Relaxed structures: Bi2OS2

One point defect at a time was put into a sheet of Bi2OS2: O vacancy; S vacancy (1-fold site). The perfect cell has 20 atoms. Its lattice was held, and the atoms relaxed.

A sheet of Bi2OS2, relaxed in r2SCAN (VASP):
20
Lattice="-3.9502 3.9502 0 -3.9502 -3.9502 0 0 0 23.9325" pbc="T T F"
S -3.95 -1.975 6.411
S -3.95 1.975 6.411
Bi -5.925 0 6.836
Bi -1.975 0 6.836
S -5.925 0 9.33
S -1.975 0 9.33
Bi -3.95 -1.975 10.706
Bi -3.95 1.975 10.706
O -1.975 -1.975 11.966
O -3.95 0 11.966
O 0 0 11.966
O -1.975 1.975 11.966
Bi -5.925 0 13.226
Bi -1.975 0 13.226
S -3.95 -1.975 14.602
S -3.95 1.975 14.602
Bi -3.95 -1.975 17.097
Bi -3.95 1.975 17.097
S -5.925 0 17.521
S -1.975 0 17.521

A neutral O vacancy in a sheet of Bi2OS2, 20-atom cell, relaxed in r2SCAN (VASP):
19
Lattice="-3.9502 3.9502 0 -3.9502 -3.9502 0 0 0 23.9325" pbc="T T F"
S -4.017 2 6.408
S -3.985 -1.944 6.453
Bi -5.963 -0.135 6.832
Bi -2 -0.152 6.855
S -5.969 -0.01 9.328
S -1.967 -0.019 9.368
Bi -3.977 -1.716 10.607
Bi -4.012 2.202 10.83
O -5.816 -1.868 11.97
O -3.874 0.073 11.97
O -6.108 1.789 11.97
Bi -1.745 -0.065 13.109
Bi -5.664 -0.03 13.333
S -3.958 -2.021 14.612
S -3.966 1.98 14.572
Bi -4.083 -2.015 17.108
Bi -4.101 1.947 17.086
S -1.949 -0.067 17.534
S -5.893 -0.036 17.489

A neutral O vacancy in a sheet of Bi2OS2, 20-atom cell, relaxed in PBE (VASP):
19
Lattice="-3.9649 3.9649 0 -3.9649 -3.9649 0 0 0 23.9325" pbc="T T F"
S -3.998 -1.939 6.285
S -4.029 2.017 6.264
Bi -5.982 -0.105 6.767
Bi -2.005 -0.124 6.79
S -5.99 -0.013 9.293
S -1.973 -0.023 9.334
Bi -4.001 -1.745 10.59
Bi -4.032 2.188 10.807
O -5.848 -1.885 11.97
O -3.892 0.072 11.97
O -6.132 1.796 11.97
Bi -1.775 -0.069 13.133
Bi -5.708 -0.038 13.35
S -3.977 -2.028 14.648
S -3.987 1.989 14.606
Bi -4.07 -2.022 17.174
Bi -4.089 1.954 17.15
S -1.95 -0.072 17.676
S -5.905 -0.04 17.656
